Computed properties of Zr3Cd3Cu2 (P-62m)

Zr3Cd3Cu2 was derived from Zr3Au3Cu2 (P-62m) by replacing Au by Cd.

Method
PBEsol: plane-wave DFT, gave the structure
HSE06: hybrid DFT, relaxed for itself
PET-OMAD-S: machine-learned potential, relaxed for itself

Computing times, on virtual CPUs of a shared Intel Xeon server
Method | k-points | One run
PBEsol | 7×7×11 | 71 s on 1 CPU
HSEsol | 6×6×9 | 2.1 min on 8 CPUs
HSE06 | 6×6×9 | 2 min on 8 CPUs
PET-OMAD-S | n/a | under 1 s on 1 CPU
One run is the wall time to compute the 8-atom cell from scratch, at fixed geometry with those k-points, plus any analysis of its bands, orbitals and charges, which differs between methods.

The cell's proportions changed by 24% as it relaxed. A machine-learned potential finds that this structure, once disturbed, distorts and gains at least 14 meV per atom. HSE06 tends to make a metal's bands too wide and its moments too large, so a GGA is often nearer to measurement. The density of states is a broadened average over interpolated bands, and can be 20% or more from the value at the Fermi level itself.

Structure
The crystal is hexagonal (P-62m). Its primitive cell in extended XYZ format, in Å:
8
Lattice="7.5145 0 0 -3.7572 6.5077 0 0 0 3.0354" pbc="T T T"
Cu 0 4.338 1.518
Cu 3.757 2.169 1.518
Zr 3.156 0 0
Zr 2.179 3.775 0
Zr -1.578 2.733 0
Cd 5.805 0 1.518
Cd 0.855 1.48 1.518
Cd -2.903 5.028 1.518

Properties
Property | PBEsol | HSE06 | PET-OMAD-S
Formation energy (eV/atom) | −0.125 | −0.065 | −0.151
Volume per atom (Å³) | 18.55 | 19.32 | 18.62
Bulk modulus (GPa) | 105 | n/a | 96
Density of states at E_F (states/eV per atom) | 0.87 | 0.74 | n/a
Shear modulus (GPa) | 26 | n/a | 35
Debye temperature from elasticity (K) | 224 | n/a | 260

It has no band gap in PBEsol, and the states at the Fermi level are mainly Zr d. It has none in HSEsol or HSE06 either. r2SCAN in a DFT program has no result, as it relaxes the crystal to another structure.

Stability
At 0 K, PBEsol finds no imaginary vibration at the zone centre, though PET-OMAD-S finds it unstable, with imaginary vibration in a supercell of 32 atoms (down to 84i cm⁻¹).